Crystal record: MgHfZr (P21/m)

MgHfZr was derived from MgZr2 (R-3m) by making a 2 + 2 superlattice of Zr and Hf (10-10) planes.

How was it computed?
Structure relaxed by r2SCAN in our DFT code. Also run on that structure: the hybrid HSE06 (our DFT code). Relaxed separately: PBEsol (our DFT code) and the machine-learned potential PET-MAD-S 1.6.

Computing times, on virtual CPUs of a shared AMD EPYC server
Method | k-points | One run
r2SCAN (our DFT code) | 9×4×3 | 2.2 min on 1 CPU
r2SCAN (VASP) | 9×4×3 | not given
PBEsol (our DFT code) | 9×4×3 | 67 s on 1 CPU
MS-B86bl (VASP) | 9×4×3 | not given
HSE06 (our DFT code) | 9×4×3 | 3 min on 8 CPUs
HSE03 (our DFT code) | 9×4×3 | 2.5 min on 8 CPUs
PET-MAD-S 1.6 | n/a | under 1 s on 1 CPU
One run is the wall time to compute the 12-atom cell from scratch, at fixed geometry with those k-points, plus any analysis of its bands, orbitals and charges, which differs between methods.

HSE06 tends to make a metal's bands too wide and its moments too large, so a GGA is often nearer to measurement. The density of states is a broadened average over interpolated bands, and can be 20% or more from the value at the Fermi level itself.

Where are the atoms?
Monoclinic, P21/m (No. 11), with a = 8.563 Å, b = 3.216 Å, c = 10.704 Å, β = 110.3°
Mg 2e (0.128, 1/4, 0.1255), 2e (0.622, 1/4, 0.6245)
Hf 2e (0.687, 1/4, 0.3429), 2e (0.440, 3/4, 0.0946)
Zr 2e (0.187, 1/4, 0.8446), 2e (0.066, 1/4, 0.4072)

What does the calculation predict?
Property | Method and value
Formation energy (eV/atom) | r2SCAN gives 0.038, PBEsol gives 0.043, PET-MAD-S 1.6 gives 0.057
Volume per atom (Å³) | r2SCAN gives 23.03, PBEsol gives 22.34, PET-MAD-S 1.6 gives 23.05
Bulk modulus (GPa) | PBEsol gives 76, PET-MAD-S 1.6 gives 64
Density of states within 0.4 eV of E_F (states/eV per atom) | r2SCAN gives 0.63, HSE06 gives 0.44, PBEsol gives 0.76
Shear modulus (GPa) | PBEsol gives 47, PET-MAD-S 1.6 gives 30
Debye temperature from elasticity (K) | PBEsol gives 298, PET-MAD-S 1.6 gives 241

It has no band gap in r2SCAN, and the states at the Fermi level are mainly Zr d and Hf d. It has none in HSE06 or HSE03 either.

What is known of its stability?
At 0 K, PBEsol finds no imaginary vibration at the zone centre. In r2SCAN it is unstable against its elements.